Relaxed structures from a DFT study of interstitial Cl in BaTiO3 (P4mm)

They can include metastable forms and reference structures, such as a clean host or a free molecule. Learned potentials proposed many of the starting structures, and made any amorphous part.

A periodic cell (Ba12ClO36Ti12, charge -1), relaxed in DD-RSH-CAM:
61
Lattice="-3.972 -7.944 -4.1134 3.972 -7.944 4.1134 -7.944 3.972 4.1134" pbc="T T T"
Ti -5.973 -6.058 -2.264
O -3.935 -6.018 -2.196
O -5.976 -7.88 -2.08
O -1.977 -11.912 -2.046
O -2.005 -1.944 -0.251
Ba -4.13 -8.119 -0.15
Ba -4.129 -4.03 -0.171
Ba -7.918 -4.064 -0.115
O -1.995 -9.917 0.043
Cl -1.991 -6.255 -0.012
Ba -3.767 -11.904 0.091
O -5.946 -2.08 0.068
O -6.032 -9.786 0.171
O -5.907 -6.024 0.161
O -2 -3.989 1.091
Ti -9.983 -2.063 1.689
Ti -6.025 -2.055 1.848
Ti -6.02 -9.988 1.931
Ti -2.021 -9.889 1.898
Ti -9.899 -5.998 1.867
O -9.973 -4.056 1.885
O -7.942 -2.057 1.931
O 0.01 -10.035 1.985
O 1.877 -7.874 2.05
O -7.975 -5.997 2.026
Ti -5.923 -6.026 1.986
Ti 1.885 -5.966 1.956
O -3.903 -2.135 2.04
O -0.113 -2.111 2.034
O -5.907 -0.119 2.036
O -1.99 -12.025 2.06
Ti 1.911 -10.091 2.054
O -3.996 -9.988 2.051
O -7.964 -9.944 2.095
O -5.921 -7.929 2.119
O -5.993 -4 2.074
Ti -2.028 -2.426 2.054
O -3.994 1.943 2.068
O -1.962 -8.156 2.156
O -3.889 -5.857 2.176
O -0.08 -5.824 2.171
Ti -2.004 -5.51 2.313
O -2.023 -3.926 3.236
Ba -7.833 -0.019 3.923
O -5.96 -9.988 4.042
Ba 3.87 -8.063 4.027
Ba -7.971 -7.958 4.005
Ba -3.959 -7.947 4.003
Ba -7.839 -4.16 4.045
Ba -3.976 -0.057 3.999
Ba 0.004 -8.032 4.056
O -5.97 -6.016 4.13
O -1.959 -6.124 4.222
O 1.957 -5.997 4.151
Ba -4.24 -3.986 4.235
O -5.963 1.911 4.162
O -6.036 -1.984 4.252
Ti -1.993 -5.968 6.023
O -5.954 -8.049 6.077
O -3.922 -6.02 6.128
O -2.011 -4.034 6.156

A periodic cell (Ba12ClO36Ti12, net moment 1 μB), relaxed in DD-RSH-CAM:
61
Lattice="-3.972 -7.944 -4.1134 3.972 -7.944 4.1134 -7.944 3.972 4.1134" pbc="T T T"
Ti -5.998 -5.965 -2.23
O -3.938 -6.011 -2.184
O -7.896 -6.003 -2.052
Ba -4.084 -8.106 -0.09
Cl -1.969 -6.15 -0.076
Ba -7.938 -4.058 -0.103
Ba -4.068 -3.982 -0.111
Ba -3.891 -11.926 -0.003
O -1.996 -1.981 0.03
O -1.99 -13.936 0.093
O -1.987 -9.927 0.111
O -5.924 -6.02 0.059
O -5.952 -2.045 0.061
O -5.989 -9.825 0.176
O -1.996 -4.304 1.541
Ti -10.02 -2.103 1.68
Ti -9.951 -6.02 1.824
Ti -6.066 -10.012 1.932
Ti -2.047 -9.951 1.921
Ti -5.917 -6.073 1.879
O -9.931 -3.989 1.867
Ti -6.042 -2.065 1.863
O -7.925 -2.014 1.934
Ti -2.058 -1.9 1.855
O -7.988 -5.978 2.028
O -5.966 -3.967 2.045
O -3.947 -1.988 1.994
O 0.03 -1.997 1.994
O -1.977 -0.045 2.049
O -1.969 -11.986 2.053
O -3.915 -9.985 2.061
O 0.021 -9.985 2.073
O 1.978 -7.957 2.054
O -5.99 -7.942 2.093
O -5.951 -0.022 2.063
O -1.984 -8.049 2.162
O -4.092 -6.018 2.155
O 0.081 -6.006 2.165
Ti -2.01 -6.146 2.286
O -1.999 -3.603 2.757
O -5.964 -9.95 4.029
Ba -8 -7.957 3.979
Ba -7.852 -4.154 3.994
Ba -4.004 -0.061 4.041
Ba -7.886 -0.009 3.987
Ba -4.038 -8.006 4.062
Ba 0.001 -8.009 4.067
Ba -4.113 -4.006 4.113
O -5.953 1.922 4.119
O -5.989 -6.008 4.241
O -6.007 -2.023 4.198
O -1.996 -6.037 4.259
Ti -6.031 -6.085 6.045
Ti -6.064 -2.068 6.021
O -5.966 -7.985 6.119
Ti -2.04 -6.031 6.063
O -5.962 0.007 6.149
O -3.953 -6.009 6.188
O -1.991 -4.012 6.161
O -3.964 -2.029 6.185
Ba -4.031 -4.038 8.09

A periodic cell (Ba12ClO36Ti12, charge +1), relaxed in r2SCAN:
61
Lattice="-3.972 -7.944 -4.1134 3.972 -7.944 4.1134 -7.944 3.972 4.1134" pbc="T T T"
Ti -5.995 -5.982 -2.206
O -3.951 -6.014 -2.168
Ba -4.075 -8.077 -0.066
Cl -1.969 -6.143 -0.061
Ba -7.943 -4.05 -0.088
Ba -4.067 -3.99 -0.1
Ba -3.891 -11.949 0.019
O -1.986 -9.932 0.04
O -5.914 -6.014 0.05
O -5.958 -2.035 0.033
O -1.996 -1.999 0.016
O -1.998 -13.938 0.061
O -6.002 -9.83 0.114
O -1.977 -4.33 1.514
Ti -10.011 -2.099 1.699
Ti -6.063 -10.017 1.917
Ti -2.048 -9.971 1.931
Ti -5.991 -6.066 1.908
Ti -10.002 -6.019 1.913
Ti 1.867 -6.04 1.936
O -9.921 -4.015 1.9
Ti -6.035 -2.077 1.892
Ti -2.079 -1.911 1.888
O -1.967 -11.955 2.04
O -3.926 -9.973 2.038
O 0.01 -9.979 2.049
O -7.91 -5.995 2.02
O -5.936 -3.993 2.046
O -7.933 -2.032 1.953
O -3.967 -1.997 2.003
O 0.029 -2.014 1.995
O -1.981 -0.033 2.05
O -1.978 -7.997 2.131
O 1.96 -7.96 2.065
O -5.946 -7.949 2.082
O -5.944 -0.02 2.051
O -3.933 1.946 2.056
O -3.944 -6.022 2.169
O -0.001 -6.003 2.157
Ti -2.065 -6.128 2.354
O -2.011 -3.633 2.774
O -5.966 -9.969 4.013
Ba -7.988 -7.975 3.998
Ba -7.855 -4.144 4.022
Ba -7.88 -0.015 3.998
Ba -4.032 -8.026 4.087
Ba -0.004 -8.013 4.076
Ba -4.021 -0.059 4.061
O -5.952 1.935 4.088
O -5.963 -6.019 4.2
O -1.986 -6.043 4.19
Ba -4.124 -4 4.151
O -6.019 -2.022 4.183
O -5.965 -7.998 6.124
Ti -6.035 -6.087 6.061
O -1.981 -4.011 6.134
O -3.94 -6.002 6.17
Ti -2.04 -6.038 6.168
O -3.985 -2.021 6.173
O -5.961 0.003 6.152
Ba -4.027 -4.028 8.113
